Computed properties of Ba2SrPbHf4O12 (I4/mmm)

This crystal was built from BaSrHf2O6 (Cm; itself made from BaTiO3 by substitution) by replacing 50% of the Sr by Pb in an ordered pattern.

r2SCAN: meta-GGA DFT (VASP), gave the structure
HSE06: hybrid DFT (VASP), at the r2SCAN geometry
PBE: plane-wave DFT (VASP), relaxed for itself
SevenNet-l3i5: machine-learned potential, relaxed for itself

Computing times, on virtual CPUs of a shared server
Method | k-points | One run
r2SCAN (VASP) | 4×4×4 | 2.6 min on 8 CPUs
PBE (VASP) | 4×4×4 | 3.7 min on 2 CPUs
LAK (VASP) | 4×4×4 | 11 min on 2 CPUs
HSE06 (VASP) | 2×2×2 | 7.9 min on 4 CPUs
SevenNet-l3i5 | n/a | 1.5 s on 1 CPU
One run is the wall time to compute the 20-atom cell from scratch, at fixed geometry with those k-points, plus any analysis of its bands, orbitals and charges, which differs between methods.

Spin-orbit coupling is left out of the properties listed below, though the crystal holds Pb.

data_Ba2SrPbHf4O12
_symmetry_space_group_name_H-M 'I4/mmm'
_symmetry_Int_Tables_number 139
_cell_length_a 5.853
_cell_length_b 5.853
_cell_length_c 16.547
_cell_angle_alpha 90
_cell_angle_beta 90
_cell_angle_gamma 90
loop_
_atom_site_label
_atom_site_fract_x
_atom_site_fract_y
_atom_site_fract_z
O1 0.2517 0.2517 0.123
O2 0 0.5 0
O3 0 0.5 0.25
Pb1 0 0 0
Sr1 0 0 0.5
Ba1 0 0 0.2498
Hf1 0 0.5 0.1235

Hf has 6 O at 2.04 to 2.09 Å.

Property | Method and value
Band gap (eV) | r2SCAN gives 4.37, HSE06 gives 5.25, PBE gives 3.74
Formation energy (eV/atom) | r2SCAN gives −3.514, PBE gives −3.188, SevenNet-l3i5 gives −3.167
Volume per atom (Å³) | r2SCAN gives 14.17, PBE gives 14.50, SevenNet-l3i5 gives 14.56

In r2SCAN the gap is nearly direct in this ordered cell; the valence edge is mainly O p; the conduction edge is mainly Hf d.

At 0 K, SevenNet-l3i5 finds it unstable, with imaginary vibration at the zone centre (down to 83i cm⁻¹).